Relaxed structures: Hf3Ti3N4O6

The amount of Cl in Hf3Ti3N4O6 was varied, by putting it in place of one O atom (next to 4 Ti) in cells of 32 and 16 atoms. In each cell the atoms and the lattice relaxed.

Cl substituting for O (next to 4 Ti) in Hf3Ti3N4O6 (Amm2), 8.33% Cl, spin-polarized, relaxed in r2SCAN:
32
Lattice="0 -2.0453 -5.1033 0 5.9873 -5.0446 10.2937 0 0" pbc="T T T"
O 3.759 3.609 -9.783
O 6.535 3.609 -9.783
Hf 2.053 3.918 -8.68
Hf 8.241 3.918 -8.68
Ti 5.147 3.636 -8.343
N 1.914 1.959 -7.952
N 8.379 1.959 -7.952
O 0 3.915 -7.673
O 5.147 1.929 -7.352
N 3.505 4.014 -7.056
N 6.789 4.014 -7.056
Hf 0 1.946 -6.913
Ti 3.253 2.218 -6.447
Ti 7.04 2.218 -6.447
O 1.424 2.058 -5.431
O 8.87 2.058 -5.431
O 3.811 2.337 -4.595
O 6.482 2.337 -4.595
Cl 5.147 -0.055 -3.85
Hf 2.115 2.032 -3.526
Hf 8.179 2.032 -3.526
N 1.827 -0.043 -3.068
N 8.467 -0.043 -3.068
Ti 5.147 2.161 -2.947
O 0 2.017 -2.51
Hf 0 -0.024 -2.023
N 3.581 1.747 -1.915
N 6.712 1.747 -1.915
Ti 3.065 -0.068 -1.454
Ti 7.229 -0.068 -1.454
O 1.382 -0.008 -0.469
O 8.911 -0.008 -0.469

Cl substituting for O (next to 4 Ti) in Hf3Ti3N4O6 (Amm2), 8.33% Cl, spin-polarized, relaxed in LDA (doubtful):
32
Lattice="0 -1.9899 -4.9936 0 5.9639 -4.9917 10.1286 0 0" pbc="T T T"
O 3.757 3.731 -9.609
O 6.372 3.731 -9.609
Hf 2.052 3.946 -8.523
Hf 8.076 3.946 -8.523
Ti 5.064 3.711 -8.077
N 1.855 1.992 -7.897
N 8.274 1.992 -7.897
O 0 3.957 -7.552
O 5.064 1.993 -7.379
Hf 0 1.985 -6.882
N 3.464 4.003 -6.923
N 6.664 4.003 -6.923
Ti 3.163 2.055 -6.354
Ti 6.966 2.055 -6.354
O 1.41 1.992 -5.394
O 8.719 1.992 -5.394
O 3.769 2.233 -4.553
O 6.359 2.233 -4.553
Cl 5.064 -0.003 -3.526
Hf 2.068 2.016 -3.488
Hf 8.06 2.016 -3.488
N 1.831 -0.008 -3.003
N 8.298 -0.008 -3.003
Ti 5.064 2.205 -2.915
O 0 2.002 -2.533
Hf 0 -0.002 -1.987
N 3.47 1.928 -1.831
N 6.658 1.928 -1.831
Ti 3.064 -0.028 -1.419
Ti 7.064 -0.028 -1.419
O 1.39 0.01 -0.463
O 8.738 0.01 -0.463

Cl substituting for O (next to 4 Ti) in Hf3Ti3N4O6 (Amm2), 16.7% Cl, spin-polarized, relaxed in r2SCAN:
16
Lattice="0 -3.9013 0 0 1.9506 5.2255 -11.1096 0 0" pbc="T T T"
O -7.176 0 0.405
O -3.933 0 0.405
Ti -5.555 0 1.295
Hf -8.942 0 1.575
Hf -2.168 0 1.575
N -9.274 -1.951 2.153
N -1.835 -1.951 2.153
O 0 0 2.577
Cl -5.555 -1.951 2.732
Hf 0 -1.951 3.271
N -7.771 0 3.303
N -3.339 0 3.303
Ti -8.076 -1.951 3.734
Ti -3.034 -1.951 3.734
O -9.675 -1.951 4.796
O -1.434 -1.951 4.796

Cl substituting for O (next to 4 Ti) in Hf3Ti3N4O6 (Amm2), 16.7% Cl, spin-polarized, relaxed in LDA:
16
Lattice="0 -3.9085 0 0 1.9543 5.1095 -10.6279 0 0" pbc="T T T"
O -6.758 0 0.387
O -3.87 0 0.387
Hf -8.505 0 1.511
Hf -2.123 0 1.511
Ti -5.314 0 1.583
N -8.804 -1.954 2.069
N -1.823 -1.954 2.069
O 0 0 2.473
Cl -5.314 -1.954 2.774
Hf 0 -1.954 3.134
N -7.252 0 3.173
N -3.376 0 3.173
Ti -7.622 -1.954 3.653
Ti -3.006 -1.954 3.653
O -9.232 -1.954 4.664
O -1.396 -1.954 4.664
